Relaxed structures: Hf3Si2

In Hf3Si2, one Si atom in 12 was replaced by Ni, Zn or In. All runs used one cell of 30 atoms, in which the atoms and the lattice relaxed.

Ni substituting for Si in Hf3Si2 (P4/mbm), 1 in 12, relaxed in r2SCAN:
{"group": "Amm2", "cell": {"a": 10.949, "b": 9.911, "c": 9.896}, "sites": [["Hf", "2b", 0.5, 0, 0.327], ["Hf", "2b", 0.5, 0, 0.673], ["Hf", "4c", 0.1648, 0, 0.6755], ["Hf", "4c", 0.1662, 0, 0.3245], ["Hf", "4d", 0, 0.2466, 0.7512], ["Hf", "4e", 0.5, 0.174, 0.0002], ["Hf", "8f", 0.1664, 0.1733, 0.9998], ["Hf", "8f", 0.334, 0.2497, 0.2498], ["Ni", "2a", 0, 0, 0.8779], ["Si", "2a", 0, 0, 0.1202], ["Si", "4c", 0.3331, 0, 0.8766], ["Si", "4c", 0.3333, 0, 0.1234], ["Si", "4d", 0, 0.1234, 0.4995], ["Si", "8f", 0.3328, 0.1235, 0.5004]]}

Ni substituting for Si in Hf3Si2 (P4/mbm), 1 in 12, relaxed in PBEsol:
{"group": "Amm2", "cell": {"a": 10.841, "b": 9.861, "c": 9.846}, "sites": [["Hf", "2b", 0.5, 0, 0.3265], ["Hf", "2b", 0.5, 0, 0.6736], ["Hf", "4c", 0.1649, 0, 0.6761], ["Hf", "4c", 0.166, 0, 0.3242], ["Hf", "4d", 0, 0.2464, 0.751], ["Hf", "4e", 0.5, 0.1744, 0.0003], ["Hf", "8f", 0.1664, 0.1734, 0.9998], ["Hf", "8f", 0.3336, 0.2498, 0.2498], ["Ni", "2a", 0, 0, 0.878], ["Si", "2a", 0, 0, 0.1201], ["Si", "4c", 0.3332, 0, 0.1236], ["Si", "4c", 0.3333, 0, 0.8766], ["Si", "4d", 0, 0.1235, 0.4993], ["Si", "8f", 0.3327, 0.1235, 0.5003]]}

Ni substituting for Si in Hf3Si2 (P4/mbm), 1 in 12, relaxed in HISS:
{"group": "Amm2", "cell": {"a": 10.967, "b": 9.899, "c": 9.889}, "sites": [["Hf", "2b", 0.5, 0, 0.3279], ["Hf", "2b", 0.5, 0, 0.6725], ["Hf", "4c", 0.1649, 0, 0.6733], ["Hf", "4c", 0.1664, 0, 0.3252], ["Hf", "4d", 0, 0.2463, 0.7513], ["Hf", "4e", 0.5, 0.1732, 0.0002], ["Hf", "8f", 0.167, 0.1734, 0.0006], ["Hf", "8f", 0.3351, 0.2497, 0.2496], ["Ni", "2a", 0, 0, 0.878], ["Si", "2a", 0, 0, 0.1206], ["Si", "4c", 0.3324, 0, 0.8762], ["Si", "4c", 0.3333, 0, 0.1237], ["Si", "4d", 0, 0.1238, 0.4996], ["Si", "8f", 0.3333, 0.1239, 0.5004]]}

Ni substituting for Si in Hf3Si2 (P4/mbm), 1 in 12, relaxed in HSE06:
{"group": "Amm2", "cell": {"a": 10.983, "b": 9.928, "c": 9.917}, "sites": [["Hf", "2b", 0.5, 0, 0.3278], ["Hf", "2b", 0.5, 0, 0.6725], ["Hf", "4c", 0.1648, 0, 0.6739], ["Hf", "4c", 0.1663, 0, 0.3248], ["Hf", "4d", 0, 0.2461, 0.7514], ["Hf", "4e", 0.5, 0.1736, 0.0003], ["Hf", "8f", 0.167, 0.1733, 0.0005], ["Hf", "8f", 0.3351, 0.2497, 0.2497], ["Ni", "2a", 0, 0, 0.8771], ["Si", "2a", 0, 0, 0.1205], ["Si", "4c", 0.3326, 0, 0.8762], ["Si", "4c", 0.3334, 0, 0.1239], ["Si", "4d", 0, 0.1239, 0.4995], ["Si", "8f", 0.3331, 0.1239, 0.5004]]}

Zn substituting for Si in Hf3Si2 (P4/mbm), 1 in 12, relaxed in r2SCAN:
{"group": "Amm2", "cell": {"a": 10.906, "b": 9.958, "c": 9.937}, "sites": [["Hf", "2b", 0.5, 0, 0.3255], ["Hf", "2b", 0.5, 0, 0.6752], ["Hf", "4c", 0.1664, 0, 0.3262], ["Hf", "4c", 0.1674, 0, 0.6708], ["Hf", "4d", 0, 0.2485, 0.2494], ["Hf", "4e", 0.5, 0.1726, 0.9999], ["Hf", "8f", 0.1677, 0.1765, 0.0019], ["Hf", "8f", 0.3336, 0.2498, 0.2498], ["Si", "2a", 0, 0, 0.1225], ["Si", "4c", 0.3304, 0, 0.8768], ["Si", "4c", 0.3328, 0, 0.1235], ["Si", "4d", 0, 0.1235, 0.5003], ["Si", "8f", 0.3347, 0.1233, 0.5001], ["Zn", "2a", 0, 0, 0.8762]]}

Zn substituting for Si in Hf3Si2 (P4/mbm), 1 in 12, relaxed in PBEsol:
{"group": "Amm2", "cell": {"a": 10.801, "b": 9.905, "c": 9.884}, "sites": [["Hf", "2b", 0.5, 0, 0.3249], ["Hf", "2b", 0.5, 0, 0.6758], ["Hf", "4c", 0.1664, 0, 0.3257], ["Hf", "4c", 0.1676, 0, 0.6714], ["Hf", "4d", 0, 0.2487, 0.2496], ["Hf", "4e", 0.5, 0.1728, 0.9999], ["Hf", "8f", 0.1677, 0.1767, 0.0019], ["Hf", "8f", 0.3335, 0.2499, 0.2498], ["Si", "2a", 0, 0, 0.1224], ["Si", "4c", 0.3305, 0, 0.8768], ["Si", "4c", 0.3327, 0, 0.1236], ["Si", "4d", 0, 0.1235, 0.5002], ["Si", "8f", 0.3347, 0.1233, 0.5], ["Zn", "2a", 0, 0, 0.8762]]}

Zn substituting for Si in Hf3Si2 (P4/mbm), 1 in 12, relaxed in HISS:
{"group": "Amm2", "cell": {"a": 10.929, "b": 9.95, "c": 9.931}, "sites": [["Hf", "2b", 0.5, 0, 0.3262], ["Hf", "2b", 0.5, 0, 0.6745], ["Hf", "4c", 0.1665, 0, 0.3271], ["Hf", "4c", 0.1675, 0, 0.6692], ["Hf", "4d", 0, 0.248, 0.2491], ["Hf", "4e", 0.5, 0.1718, 0], ["Hf", "8f", 0.1681, 0.1763, 0.0021], ["Hf", "8f", 0.334, 0.2498, 0.2497], ["Si", "2a", 0, 0, 0.1234], ["Si", "4c", 0.33, 0, 0.8763], ["Si", "4c", 0.3328, 0, 0.124], ["Si", "4d", 0, 0.1241, 0.5004], ["Si", "8f", 0.3349, 0.1238, 0.5001], ["Zn", "2a", 0, 0, 0.8757]]}

Zn substituting for Si in Hf3Si2 (P4/mbm), 1 in 12, relaxed in HSE06:
{"group": "Amm2", "cell": {"a": 10.948, "b": 9.978, "c": 9.959}, "sites": [["Hf", "2b", 0.5, 0, 0.326], ["Hf", "2b", 0.5, 0, 0.6748], ["Hf", "4c", 0.1665, 0, 0.3269], ["Hf", "4c", 0.1676, 0, 0.6695], ["Hf", "4d", 0, 0.2481, 0.2492], ["Hf", "4e", 0.5, 0.1719, 0], ["Hf", "8f", 0.168, 0.1764, 0.0022], ["Hf", "8f", 0.3339, 0.2498, 0.2497], ["Si", "2a", 0, 0, 0.1235], ["Si", "4c", 0.33, 0, 0.8762], ["Si", "4c", 0.3328, 0, 0.1241], ["Si", "4d", 0, 0.1241, 0.5004], ["Si", "8f", 0.3349, 0.1239, 0.5001], ["Zn", "2a", 0, 0, 0.8755]]}

In substituting for Si in Hf3Si2 (P4/mbm), 1 in 12, relaxed in r2SCAN:
{"group": "Amm2", "cell": {"a": 10.938, "b": 10.009, "c": 10.001}, "sites": [["Hf", "2b", 0.5, 0, 0.3241], ["Hf", "2b", 0.5, 0, 0.6763], ["Hf", "4c", 0.1681, 0, 0.3279], ["Hf", "4c", 0.1727, 0, 0.6642], ["Hf", "4d", 0, 0.2438, 0.2478], ["Hf", "4e", 0.5, 0.1708, 0.9997], ["Hf", "8f", 0.1708, 0.1793, 0.0051], ["Hf", "8f", 0.3353, 0.2499, 0.7498], ["In", "2a", 0, 0, 0.8726], ["Si", "2a", 0, 0, 0.1299], ["Si", "4c", 0.3299, 0, 0.8767], ["Si", "4c", 0.3332, 0, 0.1238], ["Si", "4d", 0, 0.1242, 0.5006], ["Si", "8f", 0.3377, 0.1236, 0.4991]]}

In substituting for Si in Hf3Si2 (P4/mbm), 1 in 12, relaxed in PBEsol:
{"group": "Amm2", "cell": {"a": 10.824, "b": 9.959, "c": 9.95}, "sites": [["Hf", "2b", 0.5, 0, 0.3234], ["Hf", "2b", 0.5, 0, 0.677], ["Hf", "4c", 0.1681, 0, 0.3276], ["Hf", "4c", 0.1728, 0, 0.6646], ["Hf", "4d", 0, 0.2439, 0.248], ["Hf", "4e", 0.5, 0.1709, 0.9997], ["Hf", "8f", 0.1706, 0.1797, 0.0052], ["Hf", "8f", 0.335, 0.2499, 0.7498], ["In", "2a", 0, 0, 0.8726], ["Si", "2a", 0, 0, 0.1297], ["Si", "4c", 0.3297, 0, 0.8766], ["Si", "4c", 0.333, 0, 0.1238], ["Si", "4d", 0, 0.1241, 0.5006], ["Si", "8f", 0.338, 0.1236, 0.4989]]}

In substituting for Si in Hf3Si2 (P4/mbm), 1 in 12, relaxed in HISS:
{"group": "Amm2", "cell": {"a": 10.968, "b": 9.99, "c": 9.983}, "sites": [["Hf", "2b", 0.5, 0, 0.3251], ["Hf", "2b", 0.5, 0, 0.6754], ["Hf", "4c", 0.1681, 0, 0.3284], ["Hf", "4c", 0.1722, 0, 0.6638], ["Hf", "4d", 0, 0.244, 0.2475], ["Hf", "4e", 0.5, 0.1704, 0.9998], ["Hf", "8f", 0.1708, 0.1787, 0.0049], ["Hf", "8f", 0.3358, 0.2499, 0.7498], ["In", "2a", 0, 0, 0.8727], ["Si", "2a", 0, 0, 0.1301], ["Si", "4c", 0.33, 0, 0.8763], ["Si", "4c", 0.3333, 0, 0.1242], ["Si", "4d", 0, 0.1247, 0.5005], ["Si", "8f", 0.3375, 0.124, 0.4992]]}

In substituting for Si in Hf3Si2 (P4/mbm), 1 in 12, relaxed in HSE06:
{"group": "Amm2", "cell": {"a": 10.98, "b": 10.022, "c": 10.015}, "sites": [["Hf", "2b", 0.5, 0, 0.3247], ["Hf", "2b", 0.5, 0, 0.6757], ["Hf", "4c", 0.1681, 0, 0.3283], ["Hf", "4c", 0.1724, 0, 0.6638], ["Hf", "4d", 0, 0.2439, 0.2476], ["Hf", "4e", 0.5, 0.1703, 0.9998], ["Hf", "8f", 0.1708, 0.1789, 0.005], ["Hf", "8f", 0.3357, 0.2499, 0.7498], ["In", "2a", 0, 0, 0.8725], ["Si", "2a", 0, 0, 0.1303], ["Si", "4c", 0.3299, 0, 0.8761], ["Si", "4c", 0.3332, 0, 0.1243], ["Si", "4d", 0, 0.1248, 0.5006], ["Si", "8f", 0.3376, 0.1241, 0.4992]]}
